Relaxed structures: SnGe3

In SnGe3, every Sn atom was replaced by Si or Pb. Each began in the structure of SnGe3, and the atoms and the lattice relaxed within its symmetry.

SnGe3 (I-42d), relaxed in LDA (VASP):
{"group": "I-42d", "cell": {"a": 5.877, "c": 11.694}, "sites": [["Ge", "4b", 0, 0, 0.5], ["Ge", "8d", 0.2254, 0.25, 0.625], ["Sn", "4a", 0, 0, 0]]}

SnGe3 (I-42d), relaxed in r2SCAN+rVV10+SOC (our DFT code):
{"group": "I-42d", "cell": {"a": 5.886, "c": 11.707}, "sites": [["Ge", "4b", 0, 0, 0.5], ["Ge", "8d", 0.2248, 0.25, 0.625], ["Sn", "4a", 0, 0, 0]]}

PbGe3 (I-42d), relaxed in LDA (VASP):
{"group": "I-42d", "cell": {"a": 5.987, "c": 11.842}, "sites": [["Ge", "4b", 0, 0, 0.5], ["Ge", "8d", 0.2147, 0.25, 0.625], ["Pb", "4a", 0, 0, 0]]}

PbGe3 (I-42d), relaxed in r2SCAN+rVV10+SOC (our DFT code):
{"group": "I-42d", "cell": {"a": 5.984, "c": 11.842}, "sites": [["Ge", "4b", 0, 0, 0.5], ["Ge", "8d", 0.2156, 0.25, 0.625], ["Pb", "4a", 0, 0, 0]]}

PbGe3 (I-42d), relaxed in HSE06 (our DFT code):
{"group": "I-42d", "cell": {"a": 6.015, "c": 11.912}, "sites": [["Ge", "4b", 0, 0, 0.5], ["Ge", "8d", 0.2163, 0.25, 0.625], ["Pb", "4a", 0, 0, 0]]}

PbGe3 (I-42d), held on the lattice of SnGe3, relaxed in HSE06 (our DFT code):
{"group": "I-42d", "cell": {"a": 5.914, "c": 11.766}, "sites": [["Ge", "4b", 0, 0, 0.5], ["Ge", "8d", 0.2161, 0.25, 0.625], ["Pb", "4a", 0, 0, 0]]}
